Relaxed structures: Hf5S6Se4

Biaxial strain was applied to Hf5S6Se4 in the (0001) plane. Positive strain is tensile. The atoms and the rest of the lattice relaxed, so that the only stress is the imposed one.

Hf5S6Se4 (P3m1), relaxed in PBE+D3(BJ) (GPAW):
{"group": "P3m1", "cell": {"a": 3.65, "c": 29.388}, "sites": [["Hf", "1a", 0, 0, 0.0006], ["Hf", "1a", 0, 0, 0.2019], ["Hf", "1a", 0, 0, 0.4043], ["Hf", "1a", 0, 0, 0.5979], ["Hf", "1a", 0, 0, 0.8003], ["S", "1b", "1/3", "2/3", 0.2508], ["S", "1b", "1/3", "2/3", 0.4524], ["S", "1b", "1/3", "2/3", 0.6469], ["S", "1b", "1/3", "2/3", 0.8484], ["S", "1c", "2/3", "1/3", 0.153], ["S", "1c", "2/3", "1/3", 0.549], ["Se", "1b", "1/3", "2/3", 0.0556], ["Se", "1c", "2/3", "1/3", 0.3486], ["Se", "1c", "2/3", "1/3", 0.7446], ["Se", "1c", "2/3", "1/3", 0.9457]]}

Hf5S6Se4 (P3m1), -2% biaxial strain in the (0001) plane, relaxed in PBE+D3(BJ) (GPAW):
{"group": "P3m1", "cell": {"a": 3.577, "c": 29.623}, "sites": [["Hf", "1a", 0, 0, 0.0006], ["Hf", "1a", 0, 0, 0.2021], ["Hf", "1a", 0, 0, 0.4043], ["Hf", "1a", 0, 0, 0.5978], ["Hf", "1a", 0, 0, 0.8], ["S", "1b", "1/3", "2/3", 0.2518], ["S", "1b", "1/3", "2/3", 0.4532], ["S", "1b", "1/3", "2/3", 0.6475], ["S", "1b", "1/3", "2/3", 0.849], ["S", "1c", "2/3", "1/3", 0.1523], ["S", "1c", "2/3", "1/3", 0.5482], ["Se", "1b", "1/3", "2/3", 0.0563], ["Se", "1c", "2/3", "1/3", 0.3481], ["Se", "1c", "2/3", "1/3", 0.7438], ["Se", "1c", "2/3", "1/3", 0.9449]]}

Hf5S6Se4 (P3m1), -1% biaxial strain in the (0001) plane, relaxed in PBE+D3(BJ) (GPAW):
{"group": "P3m1", "cell": {"a": 3.613, "c": 29.507}, "sites": [["Hf", "1a", 0, 0, 0.0006], ["Hf", "1a", 0, 0, 0.202], ["Hf", "1a", 0, 0, 0.4043], ["Hf", "1a", 0, 0, 0.5979], ["Hf", "1a", 0, 0, 0.8002], ["S", "1b", "1/3", "2/3", 0.2513], ["S", "1b", "1/3", "2/3", 0.4528], ["S", "1b", "1/3", "2/3", 0.6472], ["S", "1b", "1/3", "2/3", 0.8488], ["S", "1c", "2/3", "1/3", 0.1526], ["S", "1c", "2/3", "1/3", 0.5486], ["Se", "1b", "1/3", "2/3", 0.0559], ["Se", "1c", "2/3", "1/3", 0.3483], ["Se", "1c", "2/3", "1/3", 0.7442], ["Se", "1c", "2/3", "1/3", 0.9453]]}

Hf5S6Se4 (P3m1), +1% biaxial strain in the (0001) plane, relaxed in PBE+D3(BJ) (GPAW):
{"group": "P3m1", "cell": {"a": 3.686, "c": 29.268}, "sites": [["Hf", "1a", 0, 0, 0.0006], ["Hf", "1a", 0, 0, 0.202], ["Hf", "1a", 0, 0, 0.4044], ["Hf", "1a", 0, 0, 0.5979], ["Hf", "1a", 0, 0, 0.8003], ["S", "1b", "1/3", "2/3", 0.2505], ["S", "1b", "1/3", "2/3", 0.452], ["S", "1b", "1/3", "2/3", 0.6464], ["S", "1b", "1/3", "2/3", 0.8479], ["S", "1c", "2/3", "1/3", 0.1535], ["S", "1c", "2/3", "1/3", 0.5494], ["Se", "1b", "1/3", "2/3", 0.0553], ["Se", "1c", "2/3", "1/3", 0.349], ["Se", "1c", "2/3", "1/3", 0.7448], ["Se", "1c", "2/3", "1/3", 0.946]]}

Hf5S6Se4 (P3m1), +2% biaxial strain in the (0001) plane, relaxed in PBE+D3(BJ) (GPAW):
{"group": "P3m1", "cell": {"a": 3.723, "c": 29.14}, "sites": [["Hf", "1a", 0, 0, 0.0007], ["Hf", "1a", 0, 0, 0.2021], ["Hf", "1a", 0, 0, 0.4045], ["Hf", "1a", 0, 0, 0.5979], ["Hf", "1a", 0, 0, 0.8002], ["S", "1b", "1/3", "2/3", 0.2502], ["S", "1b", "1/3", "2/3", 0.4517], ["S", "1b", "1/3", "2/3", 0.646], ["S", "1b", "1/3", "2/3", 0.8474], ["S", "1c", "2/3", "1/3", 0.1539], ["S", "1c", "2/3", "1/3", 0.5497], ["Se", "1b", "1/3", "2/3", 0.055], ["Se", "1c", "2/3", "1/3", 0.3493], ["Se", "1c", "2/3", "1/3", 0.745], ["Se", "1c", "2/3", "1/3", 0.9463]]}

Hf5S6Se4 (P3m1), +2% biaxial strain in the (0001) plane, other dimensions held, relaxed in PBE+D3(BJ) (GPAW):
{"group": "P3m1", "cell": {"a": 3.723, "c": 29.388}, "sites": [["Hf", "1a", 0, 0, 0.0006], ["Hf", "1a", 0, 0, 0.202], ["Hf", "1a", 0, 0, 0.4045], ["Hf", "1a", 0, 0, 0.5979], ["Hf", "1a", 0, 0, 0.8002], ["S", "1b", "1/3", "2/3", 0.2498], ["S", "1b", "1/3", "2/3", 0.4514], ["S", "1b", "1/3", "2/3", 0.6457], ["S", "1b", "1/3", "2/3", 0.8471], ["S", "1c", "2/3", "1/3", 0.1542], ["S", "1c", "2/3", "1/3", 0.5501], ["Se", "1b", "1/3", "2/3", 0.0546], ["Se", "1c", "2/3", "1/3", 0.3497], ["Se", "1c", "2/3", "1/3", 0.7455], ["Se", "1c", "2/3", "1/3", 0.9467]]}
